Relaxed structures: CuGaO2

The amount of F in a sheet of CuGaO2 was varied, by putting it in place of one O atom (site 3 of 4) in cells of 32 and 8 atoms. In each cell the atoms and the in-plane lattice relaxed.

A sheet of CuGaO2, relaxed in PBEsol (VASP):
8
Lattice="3.0615 0 0 -1.5307 2.6513 0 0 0 21.7702" pbc="T T F"
O -0.414 2.007 6.5
Ga 1.116 1.123 7.175
O 1.116 1.123 8.984
Cu -0.414 2.007 10.011
Cu 1.116 1.123 11.807
O 2.647 0.239 12.798
Ga 2.647 0.239 14.611
O 1.116 1.123 15.286

F substituting for O (site 3 of 4) in a sheet of CuGaO2, 6.25% F, relaxed in PBEsol (VASP):
32
Lattice="6.1103 0 0 -3.0552 5.2917 0 0 0 21.7702" pbc="T T F"
O -0.45 2.023 6.379
O 2.677 2.023 6.379
O -1.941 4.607 6.379
O 1.114 4.649 6.466
Ga 1.114 1.121 6.771
Ga 4.169 1.122 7.159
Ga -0.415 3.766 7.159
Ga 2.643 3.766 7.159
F 1.114 1.121 8.606
O 4.169 1.12 8.953
O -0.413 3.767 8.953
O 2.641 3.767 8.953
Cu -0.556 2.085 10.093
Cu 2.783 2.085 10.093
Cu -1.941 4.485 10.093
Cu 1.114 4.649 10.056
Cu 1.114 1.121 11.786
Cu 4.169 1.088 11.883
Cu -0.385 3.783 11.883
Cu 2.613 3.783 11.883
O 4.169 2.885 12.847
O 2.625 0.249 12.875
O 5.714 0.249 12.875
O 1.114 2.865 12.875
Ga 2.636 0.242 14.682
Ga 5.702 0.242 14.682
Ga 1.114 2.879 14.682
Ga 4.169 2.885 14.659
O 4.169 1.124 15.349
O -0.417 3.765 15.349
O 2.645 3.765 15.349
O 1.114 1.121 15.377

F substituting for O (site 3 of 4) in a sheet of CuGaO2, 25% F, relaxed in PBEsol (VASP):
8
Lattice="3.07 0 0 -1.535 2.6587 0 0 0 21.7702" pbc="T T F"
O 0.528 2.577 5.942
Ga 2.063 1.691 6.548
F 2.063 1.691 8.362
Cu 2.063 1.691 10.444
Cu 0.528 0.805 12.143
O 0.528 2.577 13.175
Ga 0.528 2.577 14.979
O 0.528 0.805 15.651
